La3Ru2Ge3 (C2/m)

La3Ru2Ge3 was built from La3Ru2Sn3 (C2/m) by replacing Sn by Ge.

The geometry is from r2SCAN (500 eV cutoff) under symmetry constraints. Values from PBEsol and the machine-learned potential PET-OMat-S follow a separate relaxation.

Computing times, on virtual CPUs of a shared AMD EPYC server
Method | k-points | One run
r2SCAN | 8×8×7 | 2.8 min on 1 CPU
PBEsol | 8×8×7 | 87 s on 1 CPU
r2SCAN+SOC | 8×8×7 | 1.9 min on 4 CPUs
PET-OMat-S | n/a | under 1 s on 1 CPU
PBEsol+DMFT (w2dynamics) | 8×6×8 | not given
One run is the wall time to compute the 8-atom cell from scratch, at fixed geometry with those k-points, plus any analysis of its bands, orbitals and charges, which differs between methods. DMFT's k-points and times are for primitive cells, which can have fewer atoms, and one run covers its bands and all the iterations of its loop.

The density of states is a broadened average over interpolated bands, and can be 20% or more from the value at the Fermi level itself.

The crystal is monoclinic (C2/m). Its primitive cell in extended XYZ format, in Å:
8
Lattice="8.1557 -2.2484 -0.2186 8.1557 2.2484 -0.2186 -0.8847 0 5.1786" pbc="T T T"
Ru 3.273 0 0.359
Ru 12.154 0 4.383
Ge 7.713 0 2.371
Ge 4.883 0 4.816
Ge 10.544 0 -0.075
La 0 0 0
La 2.111 0 2.854
La 13.316 0 1.888

At 0 K, PBEsol finds no imaginary vibration at the zone centre, though PET-OMat-S finds it unstable, with imaginary vibration in a supercell of 64 atoms (down to 30i cm⁻¹).

Property | r2SCAN | PBEsol | PET-OMat-S
Formation energy (eV/atom) | −0.679 | −0.615 | −0.601
Volume per atom (Å³) | 23.63 | 22.50 | 23.71
Bulk modulus (GPa) | 63 | 74 | 68
Density of states at E_F (states/eV per atom) | 0.47 | 0.56 | n/a
Shear modulus (GPa) | 34 | 34 | 29
Debye temperature from elasticity (K) | 249 | 248 | 230
Highest phonon at Γ (cm⁻¹) | n/a | 286 | 285

It has no band gap in r2SCAN. Dynamical mean-field theory (PBEsol+DMFT in w2dynamics; U = 4.7 eV and J = 0.62 eV on Ru d; no 4f states) describes the paramagnet at 600 K. Such results depend on U and J. The paramagnet is a Fermi liquid. It has a mass enhancement of 1.1 and no large unscreened d moment.